Relaxed structures: SiC

Films of SiC with (10-10) faces were cut to different thicknesses. Hydrogen caps every broken bond. The in-plane lattice was held at the bulk's, and all atoms relaxed.

The (10-10) surface of SiC (P63mc), 5.4 Å film, hydrogen-capped, relaxed in r2SCAN (VASP):
12
Lattice="3.0745 0 0 0 5.047 0 0 0 19.3497" pbc="T T F"
H 1.537 2.965 6.501
H 1.537 0.288 6.903
C 1.537 0.644 7.942
Si 1.537 2.521 7.923
C 0 3.162 8.787
Si 0 5.046 8.787
C 0 0.638 10.563
Si 0 2.523 10.563
C 1.537 3.168 11.408
Si 1.537 5.044 11.426
H 1.537 2.811 12.446
H 1.537 0.442 12.848

The (10-10) surface of SiC (P63mc), 5.4 Å film, hydrogen-capped, relaxed in LDA (CP2K):
12
Lattice="3.0486 0 0 0 5.0109 0 0 0 19.3497" pbc="T T F"
H 1.524 2.963 6.518
H 1.524 0.269 6.908
C 1.524 0.638 7.949
Si 1.524 2.503 7.936
C 0 3.139 8.797
Si 0 5.01 8.793
C 0 0.633 10.553
Si 0 2.504 10.557
C 1.524 3.143 11.401
Si 1.524 5.009 11.414
H 1.524 2.775 12.442
H 1.524 0.457 12.832

The (10-10) surface of SiC (P63mc), 8.0 Å film, hydrogen-capped, relaxed in r2SCAN (VASP):
16
Lattice="3.0745 0 0 0 5.047 0 0 0 22.0328" pbc="T T F"
H 1.537 2.963 6.512
H 1.537 0.285 6.913
Si 1.537 2.517 7.934
C 1.537 0.641 7.952
C 0 3.16 8.796
Si 0 5.045 8.798
C 0 0.635 10.573
Si 0 2.533 10.574
Si 1.537 0.009 11.459
C 1.537 3.159 11.46
C 1.537 0.637 13.237
Si 1.537 2.521 13.235
C 0 3.165 14.081
Si 0 5.041 14.099
H 0 2.809 15.12
H 0 0.439 15.52

The (10-10) surface of SiC (P63mc), 10.7 Å film, hydrogen-capped, relaxed in r2SCAN (VASP):
20
Lattice="3.0745 0 0 0 5.047 0 0 0 24.7159" pbc="T T F"
H 1.537 2.962 6.523
H 1.537 0.284 6.922
Si 1.537 2.515 7.944
C 1.537 0.64 7.961
C 0 3.159 8.806
Si 0 5.043 8.808
C 0 0.634 10.582
Si 0 2.53 10.584
Si 1.537 0.009 11.47
C 1.537 3.159 11.469
C 1.537 0.635 13.247
Si 1.537 2.532 13.246
Si 0 0.007 14.132
C 0 3.157 14.134
C 0 0.635 15.909
Si 0 2.52 15.908
C 1.537 3.163 16.755
Si 1.537 5.039 16.772
H 1.537 2.808 17.794
H 1.537 0.438 18.193

The (10-10) surface of SiC (P63mc), 10.7 Å film, hydrogen-capped, relaxed in LDA (CP2K):
20
Lattice="3.0486 0 0 0 5.0109 0 0 0 24.7159" pbc="T T F"
H 1.524 2.958 6.561
H 1.524 0.264 6.951
C 1.524 0.633 7.992
Si 1.524 2.498 7.979
C 0 3.136 8.838
Si 0 5.007 8.838
C 0 0.63 10.597
Si 0 2.512 10.6
Si 1.524 0.009 11.478
C 1.524 3.137 11.478
C 1.524 0.632 13.238
Si 1.524 2.514 13.238
Si 0 0.006 14.116
C 0 3.136 14.119
C 0 0.63 15.878
Si 0 2.502 15.878
C 1.524 3.139 16.724
Si 1.524 5.004 16.737
H 1.524 2.77 17.765
H 1.524 0.453 18.155

The (10-10) surface of SiC (P63mc), 13.4 Å film, hydrogen-capped, relaxed in r2SCAN (VASP):
24
Lattice="3.0745 0 0 0 5.047 0 0 0 27.3991" pbc="T T F"
H 1.537 2.96 6.534
H 1.537 0.283 6.933
C 1.537 0.638 7.973
Si 1.537 2.514 7.955
C 0 3.158 8.818
Si 0 5.042 8.819
C 0 0.633 10.593
Si 0 2.529 10.595
Si 1.537 0.008 11.481
C 1.537 3.158 11.48
C 1.537 0.634 13.257
Si 1.537 2.531 13.256
Si 0 0.007 14.143
C 0 3.158 14.142
C 0 0.634 15.919
Si 0 2.532 15.918
Si 1.537 0.006 16.804
C 1.537 3.156 16.806
C 1.537 0.634 18.581
Si 1.537 2.519 18.58
C 0 3.162 19.426
Si 0 5.038 19.444
H 0 2.807 20.466
H 0 0.437 20.865

The (10-10) surface of SiC (P63mc), 13.4 Å film, hydrogen-capped, relaxed in LDA (CP2K):
24
Lattice="3.0486 0 0 0 5.0109 0 0 0 27.3991" pbc="T T F"
H 1.524 2.957 6.582
H 1.524 0.263 6.972
C 1.524 0.632 8.014
Si 1.524 2.497 8.001
C 0 3.135 8.86
Si 0 5.006 8.859
C 0 0.629 10.618
Si 0 2.511 10.621
Si 1.524 0.008 11.499
C 1.524 3.136 11.499
C 1.524 0.631 13.26
Si 1.524 2.513 13.26
Si 0 0.007 14.139
C 0 3.136 14.139
C 0 0.631 15.9
Si 0 2.513 15.9
Si 1.524 0.005 16.778
C 1.524 3.135 16.781
C 1.524 0.629 18.54
Si 1.524 2.501 18.54
C 0 3.138 19.386
Si 0 5.002 19.398
H 0 2.769 20.427
H 0 0.451 20.817
